Relaxed structures: SbF3

Hydrostatic pressure was applied to SbF3. The atoms and the lattice relaxed at each pressure.

SbF3 (Ama2), at 0.5 GPa, relaxed in HSE06+D3 (VASP) (doubtful: two programs disagree under rVV10):
{"group": "Ama2", "cell": {"a": 7.066, "b": 7.36, "c": 4.942}, "sites": [["F", "4b", 0.25, 0.4565, 0.1546], ["F", "8c", 0.0649, 0.2994, 0.737], ["Sb", "4b", 0.25, 0.2088, 0.004]]}

SbF3 (Ama2), at 0.5 GPa, relaxed in rVV10 (our DFT code) (doubtful: two programs disagree under rVV10):
{"group": "Ama2", "cell": {"a": 7.218, "b": 7.311, "c": 4.693}, "sites": [["F", "4b", 0.25, 0.4738, 0.1672], ["F", "8c", 0.0693, 0.3097, 0.7243], ["Sb", "4b", 0.25, 0.2089, 0.0168]]}

SbF3 (Ama2), at 0.5 GPa, relaxed in r2SCAN+D3(BJ) (our DFT code) (doubtful: two programs disagree under rVV10):
{"group": "Ama2", "cell": {"a": 7.201, "b": 7.285, "c": 4.727}, "sites": [["F", "4b", 0.25, 0.4618, 0.1552], ["F", "8c", 0.0713, 0.2949, 0.7312], ["Sb", "4b", 0.25, 0.2062, 0.0149]]}

SbF3 (Ama2), at 1 GPa, relaxed in HSE06+D3 (VASP) (doubtful: two programs disagree under rVV10):
{"group": "Ama2", "cell": {"a": 7.054, "b": 7.295, "c": 4.89}, "sites": [["F", "4b", 0.25, 0.4582, 0.156], ["F", "8c", 0.0655, 0.2997, 0.7353], ["Sb", "4b", 0.25, 0.2068, 0.0059]]}

SbF3 (Ama2), at 1 GPa, relaxed in rVV10 (our DFT code) (doubtful: it relaxed to a cell whose proportions differ from the given one's by over 8%):
{"group": "Ama2", "cell": {"a": 7.249, "b": 7.303, "c": 4.57}, "sites": [["F", "4b", 0.25, 0.4804, 0.1692], ["F", "8c", 0.0713, 0.3128, 0.7204], ["Sb", "4b", 0.25, 0.2109, 0.0227]]}

SbF3 (Ama2), at 1 GPa, relaxed in r2SCAN+D3(BJ) (our DFT code) (doubtful: two programs disagree under rVV10):
{"group": "Ama2", "cell": {"a": 7.214, "b": 7.239, "c": 4.647}, "sites": [["F", "4b", 0.25, 0.4655, 0.1578], ["F", "8c", 0.0725, 0.2972, 0.7286], ["Sb", "4b", 0.25, 0.2061, 0.0176]]}

SbF3 (Ama2), at 1.5 GPa, relaxed in HSE06+D3 (VASP) (doubtful: two programs disagree under rVV10):
{"group": "Ama2", "cell": {"a": 7.05, "b": 7.235, "c": 4.829}, "sites": [["F", "4b", 0.25, 0.4607, 0.1575], ["F", "8c", 0.0661, 0.3003, 0.7335], ["Sb", "4b", 0.25, 0.2053, 0.0081]]}

SbF3 (Ama2), at 1.5 GPa, relaxed in rVV10 (our DFT code) (doubtful: two programs disagree under rVV10):
{"group": "Ama2", "cell": {"a": 7.279, "b": 7.312, "c": 4.446}, "sites": [["F", "4b", 0.25, 0.4879, 0.1711], ["F", "8c", 0.0731, 0.3168, 0.7162], ["Sb", "4b", 0.25, 0.2142, 0.0291]]}

SbF3 (Ama2), at 1.5 GPa, relaxed in r2SCAN+D3(BJ) (our DFT code) (doubtful: two programs disagree under rVV10):
{"group": "Ama2", "cell": {"a": 7.2, "b": 7.207, "c": 4.592}, "sites": [["F", "4b", 0.25, 0.4675, 0.1591], ["F", "8c", 0.0731, 0.2981, 0.7265], ["Sb", "4b", 0.25, 0.2054, 0.0204]]}

SbF3 (Ama2), at 2 GPa, relaxed in HSE06+D3 (VASP) (doubtful: two programs disagree under rVV10):
{"group": "Ama2", "cell": {"a": 7.049, "b": 7.188, "c": 4.773}, "sites": [["F", "4b", 0.25, 0.4628, 0.1588], ["F", "8c", 0.0669, 0.3009, 0.7317], ["Sb", "4b", 0.25, 0.204, 0.0103]]}

SbF3 (Ama2), at 2 GPa, relaxed in rVV10 (our DFT code) (doubtful: two programs disagree under rVV10):
{"group": "Ama2", "cell": {"a": 7.298, "b": 7.333, "c": 4.335}, "sites": [["F", "4b", 0.25, 0.4954, 0.1726], ["F", "8c", 0.0744, 0.321, 0.7124], ["Sb", "4b", 0.25, 0.2183, 0.0352]]}

SbF3 (Ama2), at 2 GPa, relaxed in r2SCAN+D3(BJ) (our DFT code) (doubtful: two programs disagree under rVV10):
{"group": "Ama2", "cell": {"a": 7.204, "b": 7.179, "c": 4.527}, "sites": [["F", "4b", 0.25, 0.4709, 0.161], ["F", "8c", 0.074, 0.3003, 0.7242], ["Sb", "4b", 0.25, 0.2058, 0.0231]]}
